Relaxed structures: Tl3Ga3SeS2Te3

Hydrostatic pressure was applied to Tl3Ga3SeS2Te3. The atoms and the lattice relaxed at each pressure.

Tl3Ga3SeS2Te3 (P1), at 1 GPa, relaxed in rVV10 (our DFT code):
12
Lattice="-1.6357 -4.2714 4.4175 4.2546 2.1209 4.5192 -5.8998 6.4012 -0.1221" pbc="T T T"
S -2.68 2.139 1.476
Te -5.303 4.271 2.669
Te 0.533 2.103 2.79
Ga -5.85 2.142 4.204
Ga -0.007 -0.018 4.338
Ga 0.027 4.247 4.316
Tl -2.868 -0.008 4.603
Tl -2.822 4.222 4.593
Tl 3.067 2.17 4.675
S -4.309 2.128 5.89
Se 1.639 -0.01 6.138
Te -1.112 2.118 7.196

Tl3Ga3SeS2Te3 (P1), at 1 GPa, relaxed in r2SCAN+D3(BJ) (our DFT code):
12
Lattice="-1.5924 -4.1217 4.6444 4.0379 2.054 4.72 -5.6354 6.1803 -0.0848" pbc="T T T"
S -2.565 2.069 1.438
Te -5.009 4.129 2.931
Te 0.558 2.035 3.017
Ga -5.686 2.077 4.411
Ga -0.09 -0.017 4.506
Ga -0.064 4.106 4.497
Tl -2.764 -0.006 4.91
Tl -2.718 4.083 4.945
Tl 2.906 2.096 4.993
S -4.154 2.049 6.078
Se 1.501 -0.003 6.303
Te -1.054 2.057 7.649

Tl3Ga3SeS2Te3 (P1), at 1 GPa, relaxed in LDA (CP2K):
12
Lattice="-1.5622 -4.1269 4.3232 4.0577 2.0533 4.4247 -5.6258 6.1856 -0.1151" pbc="T T T"
S -2.514 2.068 1.414
Te -4.986 4.127 2.621
Te 0.582 2.037 2.739
Ga -5.675 2.074 4.113
Ga -0.093 -0.02 4.23
Ga -0.063 4.11 4.221
Tl -2.752 -0.007 4.532
Tl -2.708 4.081 4.545
Tl 2.906 2.098 4.616
S -4.072 2.05 5.735
Se 1.583 -0.003 5.977
Te -0.988 2.055 7.052

Tl3Ga3SeS2Te3 (P1), at 2 GPa, relaxed in rVV10 (our DFT code):
12
Lattice="-1.655 -4.2634 4.1844 4.3163 2.1117 4.2805 -5.982 6.385 -0.1247" pbc="T T T"
S -2.645 2.132 1.486
Te -5.469 4.24 2.49
Te 0.487 2.1 2.611
Ga -5.934 2.128 4.084
Tl -2.9 0.008 4.241
Ga -0.031 -0.02 4.177
Tl -2.846 4.215 4.156
Ga 0.049 4.239 4.171
Tl 3.123 2.134 4.286
S -4.303 2.126 5.675
Se 1.715 -0.019 5.871
Te -1.169 2.116 6.793

Tl3Ga3SeS2Te3 (P1), at 2 GPa, relaxed in r2SCAN+D3(BJ) (our DFT code):
12
Lattice="-1.5847 -4.128 4.3806 4.0854 2.0539 4.4718 -5.6788 6.1898 -0.1033" pbc="T T T"
S -2.545 2.068 1.421
Te -5.06 4.133 2.697
Te 0.558 2.038 2.805
Ga -5.722 2.078 4.189
Ga -0.093 -0.018 4.291
Ga -0.056 4.112 4.287
Tl -2.771 -0.003 4.575
Tl -2.728 4.088 4.578
Tl 2.941 2.093 4.651
S -4.129 2.057 5.802
Se 1.573 -0.009 6.021
Te -1.037 2.058 7.177

Tl3Ga3SeS2Te3 (P1), at 2 GPa, relaxed in LDA (CP2K):
12
Lattice="-1.5593 -4.1251 4.1498 4.0915 2.0461 4.2579 -5.6618 6.1815 -0.1301" pbc="T T T"
S -2.488 2.064 1.406
Te -5.048 4.116 2.467
Te 0.565 2.035 2.598
Ga -5.705 2.068 3.988
Ga -0.096 -0.02 4.098
Ga -0.055 4.105 4.101
Tl -2.759 -0.002 4.293
Tl -2.717 4.073 4.268
Tl 2.934 2.087 4.368
S -4.051 2.054 5.556
Se 1.643 -0.012 5.782
Te -1 2.048 6.742

Tl3Ga3SeS2Te3 (P1), at 3 GPa, relaxed in rVV10 (our DFT code):
12
Lattice="-1.6778 -4.1982 4.0009 4.4246 2.0915 4.1201 -6.1135 6.2994 -0.1263" pbc="T T T"
S -2.602 2.088 1.484
Te -5.673 4.181 2.372
Te 0.423 2.098 2.476
Tl -2.86 4.162 3.768
Tl -2.928 0.052 3.862
Tl 3.237 2.082 3.944
Ga -0.052 0.001 4.13
Ga -6.081 2.102 4.073
Ga 0.044 4.185 4.167
S -4.303 2.107 5.51
Se 1.853 -0.008 5.67
Te -1.257 2.106 6.511

Tl3Ga3SeS2Te3 (P1), at 3 GPa, relaxed in r2SCAN+D3(BJ) (our DFT code):
12
Lattice="-1.5819 -4.1251 4.2225 4.1117 2.0539 4.3219 -5.6981 6.1829 -0.1127" pbc="T T T"
S -2.523 2.065 1.414
Te -5.098 4.122 2.563
Te 0.555 2.038 2.68
Ga -5.74 2.072 4.07
Ga -0.096 -0.017 4.169
Ga -0.047 4.112 4.171
Tl -2.726 4.083 4.34
Tl -2.772 0 4.366
Tl 2.961 2.088 4.433
S -4.106 2.057 5.638
Se 1.616 -0.009 5.849
Te -1.033 2.059 6.898

Tl3Ga3SeS2Te3 (P1), at 3 GPa, relaxed in LDA (CP2K):
12
Lattice="-1.5859 -4.0425 3.8078 4.2975 2.0128 3.9683 -5.9346 6.1035 -0.1461" pbc="T T T"
S -2.438 2.04 1.36
Te -5.447 4.063 2.261
Te 0.456 2.023 2.39
Tl -2.752 4.037 3.503
Tl -2.811 0.077 3.576
Tl 3.141 2.025 3.694
Ga -5.992 2.036 3.984
Ga -0.142 -0.013 4.08
Ga -0.076 4.032 4.111
S -4.051 2.069 5.204
Se 1.923 0.004 5.386
Te -1.147 2.049 6.231
